Crystal record: In4PAsSb2 (P-4m2)

The starting structure is that of InAs (F-43m), with 1/2 of the As replaced by Sb and 1/4 of the As replaced by P in one ordered arrangement.

r2SCAN: meta-GGA DFT (our DFT code), gave the structure
HSE06: hybrid DFT (our DFT code), relaxed for itself
PBEsol: plane-wave DFT (our DFT code), relaxed for itself
HISS+SOC: hybrid DFT (our DFT code), relaxed for itself

Computing times, on virtual CPUs of a shared AMD EPYC server
Method | k-points | One run
r2SCAN (our DFT code) | 5×5×2 | 43 s on 1 CPU
r2SCAN (VASP) | 5×5×2 | not given
PBEsol (our DFT code) | 5×5×2 | 29 s on 1 CPU
rSCAN (GPAW) | 5×5×2 | not given
SCAN+rVV10 (VASP) | 5×5×2 | not given
HSE06 (our DFT code) | 4×4×2 | 70 s on 2 CPUs
HISS+SOC (our DFT code) | 4×4×2 | 5.3 min on 6 CPUs
One run is the wall time to compute the 8-atom cell from scratch, at fixed geometry with those k-points, plus any analysis of its bands, orbitals and charges, which differs between methods. Semilocal runs correct the energies, forces and stresses of HSE06 (our DFT code) and HISS+SOC (our DFT code) for a coarse k-mesh, and a single run's time leaves them out.

The formation energy's elemental references include orthorhombic P. The hardness isn't simulated, but is estimated as 0.151 times the shear modulus, by Teter's empirical rule. In tests on known covalent crystals, that was typically within 20% of the measured hardness, and at times 50% off. It leaves out the hardening of real samples by alloying, dopants and other defects. HISS is a doubly range-separated hybrid on PBE, with exact exchange only at middle range. The HSE06 k-mesh is coarse, which can put its gap about 0.1 eV off.

The crystal is tetragonal (P-4m2). Its primitive cell in extended XYZ format, in Å:
8
Lattice="4.4482 0 0 0 4.4482 0 0 0 12.5545" pbc="T T T"
P 2.224 2.224 0
As 2.224 2.224 6.277
In 0 2.224 11.167
In 2.224 0 1.388
In 0 2.224 4.79
In 2.224 0 7.765
Sb 0 0 9.465
Sb 0 0 3.089

Property | Method and value
Band gap (eV) | r2SCAN gives 0.00, HSE06 gives 0.26, PBEsol gives 0.00, HISS+SOC gives 0.40
Formation energy (eV/atom) | r2SCAN gives −0.267, HSE06 gives −0.248, PBEsol gives −0.095
Volume per atom (Å³) | r2SCAN gives 31.05, HSE06 gives 30.83, PBEsol gives 30.57, HISS+SOC gives 30.23
Bulk modulus (GPa) | PBEsol gives 50
Vickers hardness estimate (GPa) | PBEsol gives 3.4
Harmonic-mean electron mass (m_e) | HISS+SOC gives 0.040

It has no band gap in r2SCAN.

At 0 K, r2SCAN finds no imaginary vibration at the zone centre.